Crystal record: NaGaIn2I6 (R-3)

NaGaIn2I6 was built from NaScIn2Cl6 (R3) by replacing Sc by Ga, then replacing Cl by I.

We optimised the atoms and lattice with plane-wave r2SCAN in our DFT code, keeping the symmetry. For comparison we relaxed it with the hybrid HSE06 (VASP) and PBEsol (our DFT code).

Computing times, on virtual CPUs of a shared AMD EPYC server
Method | k-points | One run
r2SCAN (our DFT code) | 4×4×4 | 72 s on 1 CPU
PBEsol (our DFT code) | 4×4×4 | 33 s on 1 CPU
r2SCAN+SOC (our DFT code) | 4×4×4 | 97 s on 2 CPUs
mBEEF (VASP) | 4×4×4 | not given
DD-PBE0 (our DFT code) | 2×2×2 | 54 s on 1 CPU
HSE06 (VASP) | 2×2×2 | not given
One run is the wall time to compute the 10-atom cell from scratch, at fixed geometry with those k-points, plus any analysis of its bands, orbitals and charges, which differs between methods. One run of DD-PBE0 (our DFT code) leaves out the run for its permittivity. Semilocal runs correct the energies, forces and stresses of HSE06 (VASP) for a coarse k-mesh, and a single run's time leaves them out.

Spin-orbit coupling is left out of the properties listed below, though the crystal holds I. The formation energy's elemental references include the I2 molecule. The HSE06 k-mesh is coarse, which can put its gap about 0.05 eV off.

The crystal is trigonal (R-3). Its primitive cell in extended XYZ format, in Å:
10
Lattice="4.2527 2.4553 6.3237 -4.2527 2.4553 6.3237 0 -4.9106 6.3237" pbc="T T T"
Na 0 0 18.964
I -1.522 -1.719 11.1
I 2.25 -0.458 11.1
I -0.728 2.178 11.1
I -2.25 0.458 7.857
I 0.728 -2.178 7.857
I 1.522 1.719 7.857
Ga 0 0 9.479
In 0 0 5.304
In 0 0 13.653

Band gap (eV): r2SCAN gives 0.84, HSE06 gives 1.30, PBEsol gives 0.65
Formation energy (eV/atom): r2SCAN gives −0.780, HSE06 gives −0.698, PBEsol gives −0.706
Volume per atom (Å³): r2SCAN gives 39.62, HSE06 gives 40.33, PBEsol gives 37.50
Bulk modulus (GPa): PBEsol gives 13
Harmonic-mean electron mass (m_e): r2SCAN gives 2.262, HSE06 gives 1.387, PBEsol gives 1.282

In r2SCAN the gap is indirect; the valence edge is mainly I p and In s; the conduction edge is mainly I p and Ga s.

At 0 K, r2SCAN finds no imaginary vibration at the zone centre.